Relaxed structures: Hf5Pt3

One point defect at a time was put into Hf5Pt3: Pt-on-Hf antisite (4-fold site); Pt vacancy (8-fold site). The perfect cell has 32 atoms. Its lattice was held, and the atoms relaxed.

Hf5Pt3 (I4/mcm), relaxed in r2SCAN:
{"group": "I4/mcm", "cell": {"a": 6.783, "c": 13.697}, "sites": [["Hf", "4c", 0, 0, 0], ["Hf", "16l", 0.1644, 0.3356, 0.1556], ["Pt", "4a", 0, 0, 0.25], ["Pt", "8h", 0.1393, 0.3607, 0.5]]}

Hf5Pt3 (I4/mcm), relaxed in PBEsol:
{"group": "I4/mcm", "cell": {"a": 6.749, "c": 13.528}, "sites": [["Hf", "4c", 0, 0, 0], ["Hf", "16l", 0.1637, 0.3363, 0.1558], ["Pt", "4a", 0, 0, 0.25], ["Pt", "8h", 0.1386, 0.3614, 0.5]]}

A neutral Pt-on-Hf antisite (4-fold site) in Hf5Pt3 (I4/mcm), 32-atom cell, relaxed in r2SCAN:
32
Lattice="-3.3913 3.3913 -6.8486 3.3913 -3.3913 -6.8486 -6.7826 -6.7826 0" pbc="T T T"
Hf -3.391 -3.391 -13.677
Hf -4.591 -5.736 -11.612
Hf -2.192 -1.047 -11.612
Pt -3.391 -3.391 -10.246
Pt 0 0 -10.151
Hf -2.271 -5.68 -8.983
Hf -5.653 -4.506 -8.957
Hf -1.13 -2.277 -8.957
Hf -4.511 -1.103 -8.983
Hf -4.444 -7.991 -8.902
Hf -2.338 1.208 -8.902
Pt -4.308 -5.859 -6.861
Pt -0.935 -4.33 -6.871
Hf -3.391 -3.391 -6.858
Pt -5.847 -2.453 -6.871
Pt -2.475 -0.924 -6.861
Pt -2.399 -7.722 -6.789
Pt -7.712 -4.362 -6.779
Pt 0.93 -2.421 -6.779
Pt -4.384 0.939 -6.789
Hf 0 0 -6.739
Hf -4.416 -8.018 -4.753
Hf -2.366 1.236 -4.753
Hf -2.28 -5.688 -4.728
Hf -5.644 -4.478 -4.722
Hf -1.139 -2.305 -4.722
Hf -4.502 -1.095 -4.728
Pt 0 0 -3.559
Pt -3.391 -3.391 -3.455
Hf -4.581 -5.731 -2.074
Hf -2.201 -1.052 -2.074
Pt 0 0 -0.653

A neutral Pt-on-Hf antisite (4-fold site) in Hf5Pt3 (I4/mcm), 32-atom cell, relaxed in PBEsol:
32
Lattice="-3.3746 3.3746 -6.7641 3.3746 -3.3746 -6.7641 -6.7492 -6.7492 0" pbc="T T T"
Hf -3.375 -3.375 -13.501
Hf -4.577 -5.724 -11.471
Hf -2.173 -1.026 -11.471
Pt -3.375 -3.375 -10.129
Pt 0 0 -10.015
Hf -2.267 -5.651 -8.869
Hf -4.482 -1.098 -8.869
Hf -4.418 -7.942 -8.8
Hf -5.618 -4.476 -8.849
Hf -1.131 -2.274 -8.849
Hf -2.331 1.193 -8.8
Pt -4.283 -5.831 -6.769
Pt -0.929 -4.303 -6.775
Hf -3.375 -3.375 -6.76
Pt -5.82 -2.447 -6.775
Pt -2.466 -0.919 -6.769
Pt -2.399 -7.679 -6.726
Pt -7.67 -4.331 -6.721
Pt 0.921 -2.418 -6.721
Hf 0 0 -6.673
Pt -4.35 0.93 -6.726
Hf -4.395 -7.979 -4.7
Hf -2.275 -5.667 -4.664
Hf -5.624 -4.462 -4.662
Hf -1.126 -2.288 -4.662
Hf -4.474 -1.083 -4.664
Hf -2.354 1.23 -4.7
Pt 0 0 -3.505
Pt -3.375 -3.375 -3.402
Hf -4.546 -5.707 -2.052
Hf -2.204 -1.043 -2.052
Pt 0 0 -0.589

A neutral Pt vacancy (8-fold site) in Hf5Pt3 (I4/mcm), 32-atom cell, relaxed in r2SCAN:
{"group": "C222", "cell": {"a": 9.592, "b": 13.697, "c": 9.592}, "sites": [["Hf", "4g", 0, 0.2584, 0], ["Hf", "4h", 0, 0.2549, 0.5], ["Hf", "8l", 0.0844, 0.0942, 0.2531], ["Hf", "8l", 0.0895, 0.4073, 0.249], ["Hf", "8l", 0.2436, 0.0946, 0.5884], ["Hf", "8l", 0.2498, 0.4076, 0.9144], ["Pt", "2b", 0, 0.5, 0], ["Pt", "2c", 0, 0.5, 0.5], ["Pt", "2d", 0, 0, 0.5], ["Pt", "4k", 0.25, 0.25, 0.1075], ["Pt", "4k", 0.25, 0.25, 0.3863], ["Pt", "8l", 0.1105, 0.2535, 0.7516]]}

A neutral Pt vacancy (8-fold site) in Hf5Pt3 (I4/mcm), 32-atom cell, relaxed in PBEsol:
{"group": "C222", "cell": {"a": 9.545, "b": 13.528, "c": 9.545}, "sites": [["Hf", "4g", 0, 0.2598, 0], ["Hf", "4h", 0, 0.2549, 0.5], ["Hf", "8l", 0.0844, 0.0941, 0.2516], ["Hf", "8l", 0.0904, 0.4076, 0.2493], ["Hf", "8l", 0.2436, 0.0946, 0.589], ["Hf", "8l", 0.2483, 0.0921, 0.9141], ["Pt", "2b", 0, 0.5, 0], ["Pt", "2c", 0, 0.5, 0.5], ["Pt", "2d", 0, 0, 0.5], ["Pt", "4k", 0.25, 0.25, 0.1086], ["Pt", "4k", 0.25, 0.25, 0.3862], ["Pt", "8l", 0.1112, 0.2536, 0.7518]]}
